Crystal record: Zr2VCu3 (P4/mmm)

This crystal was derived from Zr2TiZn3 (P4/mmm) by replacing Zn by Cu, then replacing Ti by V.

The DFT code relaxed the cell in r2SCAN, with the DFT code's soft PAW datasets, plane waves to 500 eV, Gaussian smearing of 0.1 eV. A copy was also relaxed with PBEsol and the machine-learned potential PET-OMat-S.

Computing times, on virtual CPUs of a shared AMD EPYC server
Method | k-points | One run
r2SCAN | 13×13×4 | 54 s on 1 CPU
PBEsol | 13×13×4 | 38 s on 1 CPU
r2SCAN+rVV10 | 13×13×4 | 33 s on 1 CPU
PET-OMat-S | n/a | under 1 s on 1 CPU
PBEsol+DMFT (w2dynamics) | 14×14×4 | not given
One run is the wall time to compute the 6-atom cell from scratch, at fixed geometry with those k-points, plus any analysis of its bands, orbitals and charges, which differs between methods. DMFT's k-points and times are for primitive cells, which can have fewer atoms, and one run covers its bands and all the iterations of its loop.

A machine-learned potential finds that this structure, once disturbed, distorts and gains at least 44 meV per atom. The density of states is a broadened average over interpolated bands, and can be 20% or more from the value at the Fermi level itself.

The crystal is tetragonal (P4/mmm). Its primitive cell in extended XYZ format, in Å:
6
Lattice="3.0548 0 0 0 3.0548 0 0 0 10.0175" pbc="T T T"
V 0 0 0
Cu 1.527 1.527 5.009
Cu 1.527 1.527 1.312
Cu 1.527 1.527 8.705
Zr 0 0 3.18
Zr 0 0 6.837

Property | r2SCAN | PBEsol | PET-OMat-S
Formation energy (eV/atom) | 0.047 | 0.030 | 0.030
Volume per atom (Å³) | 15.58 | 15.23 | 15.91
Bulk modulus (GPa) | n/a | 142 | n/a
Density of states at E_F (states/eV per atom) | 1.06 | 1.11 | n/a
Shear modulus (GPa) | n/a | 28 | n/a
Highest phonon at Γ (cm⁻¹) | n/a | 226 | 209

It has no band gap in r2SCAN, and the states at the Fermi level are mainly Zr d and V d. The hybrid HSE06 in a DFT program has no result, as it relaxes the crystal to another structure. The hybrid HSEsol in a DFT program has no result, as it relaxes the crystal to another structure. Dynamical mean-field theory (PBEsol+DMFT in w2dynamics; U = 4.9 eV and J = 0.64 eV on V d) describes the paramagnet at 600 K. Such results depend on U and J. The paramagnet is a metal whose quasiparticles are damped, so its mass enhancement is rough. It has a mass enhancement of 1.5 and unscreened d moments of up to 1.4 μB.

At 0 K, PBEsol finds no imaginary vibration at the zone centre, though PET-OMat-S finds it unstable against strain. In r2SCAN it is unstable against its elements.